Magnetic moments of Sr2MnAl3O8 (P21)

The starting structure is that of Sr2FeAl3O8 (P21), with Fe replaced by Mn.

Method
VASP relaxed the atoms and the lattice in PBE+U, with PBE PAW potentials (O, Al, Mn_pv, Sr_sv), a 520 eV cutoff, Gaussian smearing of 0.05 eV, U = 3.9 eV on Mn d and 4×3×3 k-points along the computed cell's own vectors. r2SCAN was run once at that geometry, with no U, from the same starting spins. The spins are collinear and spin–orbit coupling is left out, so no moment has an orbital part. An atom's moment is the part within a sphere round it, so the atoms' moments needn't add up to the cell's. In a test, such moments on V to Ni lay typically 0.2 to 0.4 μB from measured ordered moments. In a test, a search of spin orders like the one below ended with antiparallel spins for three in four known antiferromagnets, and with parallel ones for seven in eight ferromagnets.

Computing times, on virtual CPUs of a shared server
Method | k-points | Work | Runs | Total CPU time
PBE+U (VASP) | 4×3×3 | 1 cell of 28 atoms, relaxed | 3 | 88 min
r2SCAN (VASP) | 4×3×3 | 1 cell of 28 atoms, fixed geometry | 1 | 57 min
A total includes any relaxation, mostly from another method's geometry, and further runs for band edges, spin states, other properties or references, whose cells and meshes can differ.

The PBE+U formation energy is against the pure elements, each relaxed by the same method but with no U on Mn. It includes the fitted corrections of Wang et al. (2021) that the Materials Project uses: −0.687 eV for each O and −1.668 eV for each Mn. In a test on known compounds, such values lay typically 0.05 eV per atom from measured enthalpies, and over 0.18 in one case of ten. It doesn't show whether the crystal is stable against other compounds.

Structure
The crystal is monoclinic, P21 (No. 4), with a = 5.376 Å, b = 8.881 Å, c = 8.395 Å, β = 92.8°. These and the sites are of the conventional cell, and the computed one has 28 atoms.

Element | Site | Position | Spin moment in PBE+U (μB) | Spin moment in r2SCAN (μB)
O | 2a | 0.3670, 0.7988, 0.2402 | 0.01 | 0.04
O | 2a | 0.1262, 0.1436, 0.7522 | 0.01 | 0.04
O | 2a | 0.3275, 0.4799, 0.3442 | 0.00 | 0.00
O | 2a | 0.3679, 0.4197, 0.0131 | 0.01 | 0.04
O | 2a | 0.9667, 0.2813, 0.1517 | 0.00 | 0.00
O | 2a | 0.4553, 0.1718, 0.2441 | 0.00 | 0.00
O | 2a | 0.1446, 0.7278, 0.5263 | 0.00 | 0.00
O | 2a | 0.0795, 0.4839, 0.7355 | 0.01 | 0.04
Al | 2a | 0.2810, 0.3392, 0.1969 | 0.00 | 0.00
Al | 2a | 0.7858, 0.1681, 0.2760 | 0.00 | 0.00
Al | 2a | 0.1862, 0.6600, 0.3305 | 0.01 | 0.01
Mn | 2a | 0.2995, 0.3288, 0.8102 | 3.76 | 3.60
Sr | 2a | 0.2640, 0.0018, 0.4858 | 0.00 | 0.00
Sr | 2a | 0.1952, 0.9943, 0.0248 | 0.00 | 0.00

Results
Net spin moment of the 28-atom cell: PBE+U gives 8.00 μB, r2SCAN gives 8.01 μB
Formation energy: PBE+U gives −3.136 eV/atom
Volume: PBE+U gives 14.30 Å³ per atom

In PBE+U the state given has parallel spins, and a gap at the computed k-points. Its spins started with sizes of 5 μB on Mn. The crystal was first relaxed from a start with parallel spins, and one other pattern of signs was then tried at that geometry. The first state is the one given. The other had antiparallel spins that cancel, and lay within 1 meV per atom of Mn of it, above or below. So small a difference leaves the true order open. The relaxation kept the symmetry of the atoms and their starting spins. Any distortions of under 0.02 Å were then averaged out.